Relaxed structures: Sc2RuAgC

In Sc2RuAgC, one Ru atom in 6 was replaced by Fe or Au. All runs used one cell of 30 atoms, in which the atoms and the lattice relaxed.

Sc2RuAgC (P4/mmm), relaxed in PBEsol:
{"group": "P4/mmm", "cell": {"a": 4.525, "c": 3.857}, "sites": [["Ag", "1c", 0.5, 0.5, 0], ["C", "1b", 0, 0, 0.5], ["Ru", "1a", 0, 0, 0], ["Sc", "2e", 0, 0.5, 0.5]]}

Sc2RuAgC (P4/mmm), relaxed in r2SCAN+rVV10:
{"group": "P4/mmm", "cell": {"a": 4.56, "c": 3.862}, "sites": [["Ag", "1c", 0.5, 0.5, 0], ["C", "1b", 0, 0, 0.5], ["Ru", "1a", 0, 0, 0], ["Sc", "2e", 0, 0.5, 0.5]]}

Sc2RuAgC (P4/mmm), relaxed in HSE06:
{"group": "P4/mmm", "cell": {"a": 4.588, "c": 3.846}, "sites": [["Ag", "1c", 0.5, 0.5, 0], ["C", "1b", 0, 0, 0.5], ["Ru", "1a", 0, 0, 0], ["Sc", "2e", 0, 0.5, 0.5]]}

Sc2RuAgC (P4/mmm), relaxed in HSEsol:
{"group": "P4/mmm", "cell": {"a": 4.54, "c": 3.828}, "sites": [["Ag", "1c", 0.5, 0.5, 0], ["C", "1b", 0, 0, 0.5], ["Ru", "1a", 0, 0, 0], ["Sc", "2e", 0, 0.5, 0.5]]}

Fe substituting for Ru in Sc2RuAgC (P4/mmm), 1 in 6, spin-polarized, relaxed in r2SCAN:
{"group": "I4/mmm", "cell": {"a": 6.49, "c": 22.994}, "sites": [["Ag", "4c", 0, 0.5, 0], ["Ag", "8g", 0, 0.5, 0.1666], ["C", "4e", 0, 0, 0.0788], ["C", "4e", 0, 0, 0.2481], ["C", "4e", 0, 0, 0.4158], ["Fe", "2a", 0, 0, 0], ["Ru", "2b", 0, 0, 0.5], ["Ru", "4e", 0, 0, 0.1644], ["Ru", "4e", 0, 0, 0.332], ["Sc", "8f", 0.25, 0.25, 0.25], ["Sc", "16m", 0.2495, 0.2495, 0.0834]]}

Fe substituting for Ru in Sc2RuAgC (P4/mmm), 1 in 6, spin-polarized, relaxed in PBEsol:
{"group": "I4/mmm", "cell": {"a": 6.411, "c": 22.884}, "sites": [["Ag", "4c", 0, 0.5, 0], ["Ag", "8g", 0, 0.5, 0.1661], ["C", "4e", 0, 0, 0.0779], ["C", "4e", 0, 0, 0.2476], ["C", "4e", 0, 0, 0.4157], ["Fe", "2a", 0, 0, 0], ["Ru", "2b", 0, 0, 0.5], ["Ru", "4e", 0, 0, 0.1634], ["Ru", "4e", 0, 0, 0.332], ["Sc", "8f", 0.25, 0.25, 0.25], ["Sc", "16m", 0.249, 0.249, 0.0824]]}

Fe substituting for Ru in Sc2RuAgC (P4/mmm), 1 in 6, spin-polarized, relaxed in r2SCAN+rVV10 (doubtful):
{"group": "I4/mmm", "cell": {"a": 6.457, "c": 23.047}, "sites": [["Ag", "4c", 0, 0.5, 0], ["Ag", "8g", 0, 0.5, 0.167], ["C", "4e", 0, 0, 0.0792], ["C", "4e", 0, 0, 0.2484], ["C", "4e", 0, 0, 0.4158], ["Fe", "2a", 0, 0, 0], ["Ru", "2b", 0, 0, 0.5], ["Ru", "4e", 0, 0, 0.1648], ["Ru", "4e", 0, 0, 0.3321], ["Sc", "8f", 0.25, 0.25, 0.25], ["Sc", "16m", 0.2499, 0.2499, 0.415]]}

Fe substituting for Ru in Sc2RuAgC (P4/mmm), 1 in 6, spin-polarized, relaxed in HSE06:
{"group": "I4/mmm", "cell": {"a": 6.496, "c": 23.03}, "sites": [["Ag", "4c", 0, 0.5, 0], ["Ag", "8g", 0, 0.5, 0.1673], ["C", "4e", 0, 0, 0.0803], ["C", "4e", 0, 0, 0.2495], ["C", "4e", 0, 0, 0.416], ["Fe", "2a", 0, 0, 0], ["Ru", "2b", 0, 0, 0.5], ["Ru", "4e", 0, 0, 0.1664], ["Ru", "4e", 0, 0, 0.3324], ["Sc", "8f", 0.25, 0.25, 0.25], ["Sc", "16m", 0.2497, 0.2497, 0.4145]]}

Fe substituting for Ru in Sc2RuAgC (P4/mmm), 1 in 6, spin-polarized, relaxed in HSEsol (doubtful):
{"group": "I4/mmm", "cell": {"a": 6.433, "c": 22.877}, "sites": [["Ag", "4c", 0, 0.5, 0], ["Ag", "8g", 0, 0.5, 0.1672], ["C", "4e", 0, 0, 0.0799], ["C", "4e", 0, 0, 0.2492], ["C", "4e", 0, 0, 0.4159], ["Fe", "2a", 0, 0, 0], ["Ru", "2b", 0, 0, 0.5], ["Ru", "4e", 0, 0, 0.166], ["Ru", "4e", 0, 0, 0.3323], ["Sc", "8f", 0.25, 0.25, 0.25], ["Sc", "16m", 0.2498, 0.2498, 0.4148]]}

Au substituting for Ru in Sc2RuAgC (P4/mmm), 1 in 6, relaxed in r2SCAN:
{"group": "I4/mmm", "cell": {"a": 6.491, "c": 23.339}, "sites": [["Ag", "4c", 0, 0.5, 0], ["Ag", "8g", 0, 0.5, 0.1677], ["Au", "2a", 0, 0, 0], ["C", "4e", 0, 0, 0.0863], ["C", "4e", 0, 0, 0.2507], ["C", "4e", 0, 0, 0.417], ["Ru", "2b", 0, 0, 0.5], ["Ru", "4e", 0, 0, 0.1689], ["Ru", "4e", 0, 0, 0.3331], ["Sc", "8f", 0.25, 0.25, 0.25], ["Sc", "16m", 0.2473, 0.2473, 0.4136]]}

Au substituting for Ru in Sc2RuAgC (P4/mmm), 1 in 6, relaxed in PBEsol:
{"group": "I4/mmm", "cell": {"a": 6.417, "c": 23.258}, "sites": [["Ag", "4c", 0, 0.5, 0], ["Ag", "8g", 0, 0.5, 0.1677], ["Au", "2a", 0, 0, 0], ["C", "4e", 0, 0, 0.086], ["C", "4e", 0, 0, 0.2507], ["C", "4e", 0, 0, 0.4169], ["Ru", "2b", 0, 0, 0.5], ["Ru", "4e", 0, 0, 0.1687], ["Ru", "4e", 0, 0, 0.3331], ["Sc", "8f", 0.25, 0.25, 0.25], ["Sc", "16m", 0.2476, 0.2476, 0.4137]]}

Au substituting for Ru in Sc2RuAgC (P4/mmm), 1 in 6, relaxed in r2SCAN+rVV10:
{"group": "I4/mmm", "cell": {"a": 6.463, "c": 23.302}, "sites": [["Ag", "4c", 0, 0.5, 0], ["Ag", "8g", 0, 0.5, 0.1676], ["Au", "2a", 0, 0, 0], ["C", "4e", 0, 0, 0.0862], ["C", "4e", 0, 0, 0.2507], ["C", "4e", 0, 0, 0.417], ["Ru", "2b", 0, 0, 0.5], ["Ru", "4e", 0, 0, 0.1688], ["Ru", "4e", 0, 0, 0.3331], ["Sc", "8f", 0.25, 0.25, 0.25], ["Sc", "16m", 0.2474, 0.2474, 0.4137]]}

Au substituting for Ru in Sc2RuAgC (P4/mmm), 1 in 6, relaxed in HSE06:
{"group": "I4/mmm", "cell": {"a": 6.499, "c": 23.239}, "sites": [["Ag", "4c", 0, 0.5, 0], ["Ag", "8g", 0, 0.5, 0.1675], ["Au", "2a", 0, 0, 0], ["C", "4e", 0, 0, 0.0867], ["C", "4e", 0, 0, 0.2506], ["C", "4e", 0, 0, 0.4171], ["Ru", "2b", 0, 0, 0.5], ["Ru", "4e", 0, 0, 0.1689], ["Ru", "4e", 0, 0, 0.3332], ["Sc", "8f", 0.25, 0.25, 0.25], ["Sc", "16m", 0.2467, 0.2467, 0.4136]]}

Au substituting for Ru in Sc2RuAgC (P4/mmm), 1 in 6, relaxed in HSEsol:
{"group": "I4/mmm", "cell": {"a": 6.435, "c": 23.109}, "sites": [["Ag", "4c", 0, 0.5, 0], ["Ag", "8g", 0, 0.5, 0.1676], ["Au", "2a", 0, 0, 0], ["C", "4e", 0, 0, 0.0866], ["C", "4e", 0, 0, 0.2506], ["C", "4e", 0, 0, 0.4171], ["Ru", "2b", 0, 0, 0.5], ["Ru", "4e", 0, 0, 0.1688], ["Ru", "4e", 0, 0, 0.3332], ["Sc", "8f", 0.25, 0.25, 0.25], ["Sc", "16m", 0.247, 0.247, 0.4137]]}
